Relaxed structures: CuInSn

The outermost plane of In on both faces of a (101) film of CuInSn was replaced by Pd, Au or Bi. The film has 18 atoms in its cell. They relaxed, at the in-plane lattice that an earlier step gave it.

A (101) film of CuInSn, about 11 Å thick ({111} on the underlying cubic axes), relaxed in PBEsol:
18
Lattice="7.7669 0 0 0 4.453 0 0 0 22.1229" pbc="T T F"
Sn 7.67 2.227 6.426
In 3.869 0 6.525
Cu 1.239 0 7.386
Cu 5.152 2.227 7.471
Sn 2.49 2.227 8.245
In 6.484 0 8.305
In 1.284 0 10.121
Sn 5.137 2.227 10.147
Cu 6.435 0 11.061
Cu 2.551 2.227 11.061
In 3.819 0 12.002
Sn 7.733 2.227 11.976
In 6.386 0 13.817
Sn 2.613 2.227 13.878
Cu 3.864 0 14.737
Cu 7.717 2.227 14.652
In 1.234 0 15.598
Sn 5.2 2.227 15.697

A (101) film of CuInSn, about 11 Å thick ({111} on the underlying cubic axes), relaxed in r2SCAN:
18
Lattice="7.7669 0 0 0 4.453 0 0 0 22.1229" pbc="T T F"
Sn 7.656 2.227 6.372
In 3.859 0 6.464
Cu 1.23 0 7.366
Cu 5.14 2.227 7.453
Sn 2.481 2.227 8.204
In 6.477 0 8.273
In 1.286 0 10.11
Sn 5.135 2.227 10.136
Cu 6.435 0 11.061
Cu 2.551 2.227 11.061
In 3.817 0 12.013
Sn 7.734 2.227 11.987
In 6.392 0 13.85
Sn 2.621 2.227 13.918
Cu 7.729 2.227 14.67
Cu 3.872 0 14.757
In 1.244 0 15.659
Sn 5.214 2.227 15.75

A (101) film of CuInSn, about 11 Å thick ({111} on the underlying cubic axes), with Pd for the outermost In, relaxed in PBEsol:
18
Lattice="7.7669 0 0 0 4.453 0 0 0 22.2718" pbc="T T F"
Sn 7.651 2.227 6.476
Cu 1.236 0 7.477
Sn 2.646 2.227 7.729
Cu 5.239 2.227 7.752
In 6.508 0 8.322
Pd 3.756 0 8.856
In 1.269 0 10.129
Sn 5.044 2.227 10.345
Cu 6.435 0 11.136
Cu 2.551 2.227 11.136
Sn 0.058 2.227 11.927
In 3.834 0 12.143
Pd 1.347 0 13.415
In 6.361 0 13.949
Sn 2.456 2.227 14.543
Cu 7.63 2.227 14.52
Cu 3.867 0 14.794
Sn 5.219 2.227 15.796

A (101) film of CuInSn, about 11 Å thick ({111} on the underlying cubic axes), with Pd for the outermost In, relaxed in r2SCAN:
18
Lattice="7.7669 0 0 0 4.453 0 0 0 22.2718" pbc="T T F"
Sn 7.662 2.227 6.406
Cu 1.272 0 7.427
Sn 2.719 2.227 7.496
Cu 5.274 2.227 7.723
In 6.546 0 8.291
Pd 3.765 0 8.765
In 1.301 0 10.08
Sn 5.023 2.227 10.331
Cu 6.435 0 11.136
Cu 2.551 2.227 11.136
Sn 0.08 2.227 11.941
In 3.802 0 12.191
Pd 1.337 0 13.507
In 6.323 0 13.981
Cu 7.596 2.227 14.549
Cu 3.83 0 14.845
Sn 2.384 2.227 14.776
Sn 5.207 2.227 15.866

A (101) film of CuInSn, about 11 Å thick ({111} on the underlying cubic axes), with Au for the outermost In, relaxed in PBEsol:
18
Lattice="7.7669 0 0 0 4.453 0 0 0 22.2718" pbc="T T F"
Sn 7.697 2.227 6.525
Au 3.869 0 7.445
Cu 1.194 0 7.477
Cu 5.228 2.227 7.6
Sn 2.484 2.227 8.224
In 6.485 0 8.35
In 1.264 0 10.215
Sn 5.132 2.227 10.27
Cu 6.435 0 11.136
Cu 2.551 2.227 11.136
Sn 7.737 2.227 12.002
In 3.839 0 12.057
In 6.385 0 13.922
Sn 2.618 2.227 14.048
Cu 7.641 2.227 14.672
Au 1.233 0 14.827
Cu 3.909 0 14.795
Sn 5.173 2.227 15.747

A (101) film of CuInSn, about 11 Å thick ({111} on the underlying cubic axes), with Au for the outermost In, relaxed in r2SCAN:
18
Lattice="7.7669 0 0 0 4.453 0 0 0 22.2718" pbc="T T F"
Sn 7.654 2.227 6.443
Au 3.849 0 7.347
Cu 1.155 0 7.444
Cu 5.199 2.227 7.58
Sn 2.449 2.227 8.138
In 6.459 0 8.329
In 1.27 0 10.195
Sn 5.127 2.227 10.27
Cu 6.435 0 11.136
Cu 2.551 2.227 11.136
Sn 7.743 2.227 12.002
In 3.832 0 12.076
In 6.41 0 13.943
Sn 2.653 2.227 14.133
Cu 7.67 2.227 14.692
Cu 3.948 0 14.828
Au 1.254 0 14.925
Sn 5.215 2.227 15.829

A (101) film of CuInSn, about 11 Å thick ({111} on the underlying cubic axes), with Bi for the outermost In, relaxed in PBEsol:
18
Lattice="7.7669 0 0 0 4.453 0 0 0 22.2718" pbc="T T F"
Bi 3.913 0 6.44
Sn 7.716 2.227 6.554
Cu 1.284 0 7.484
Cu 5.147 2.227 7.589
In 6.488 0 8.356
Sn 2.548 2.227 8.354
In 1.261 0 10.253
Sn 5.143 2.227 10.288
Cu 6.435 0 11.136
Cu 2.551 2.227 11.136
In 3.842 0 12.019
Sn 7.727 2.227 11.984
In 6.381 0 13.916
Sn 2.555 2.227 13.918
Cu 7.722 2.227 14.683
Cu 3.819 0 14.788
Sn 5.154 2.227 15.717
Bi 1.189 0 15.831

A (101) film of CuInSn, about 11 Å thick ({111} on the underlying cubic axes), with Bi for the outermost In, relaxed in r2SCAN:
18
Lattice="7.7669 0 0 0 4.453 0 0 0 22.2718" pbc="T T F"
Bi 3.926 0 6.374
Sn 7.717 2.227 6.492
Cu 1.289 0 7.462
Cu 5.151 2.227 7.57
In 6.491 0 8.315
Sn 2.553 2.227 8.308
In 1.268 0 10.237
Sn 5.138 2.227 10.28
Cu 6.435 0 11.136
Cu 2.551 2.227 11.136
In 3.835 0 12.035
Sn 7.731 2.227 11.992
In 6.379 0 13.957
Sn 2.55 2.227 13.964
Cu 7.719 2.227 14.702
Cu 3.813 0 14.81
Sn 5.152 2.227 15.78
Bi 1.177 0 15.898
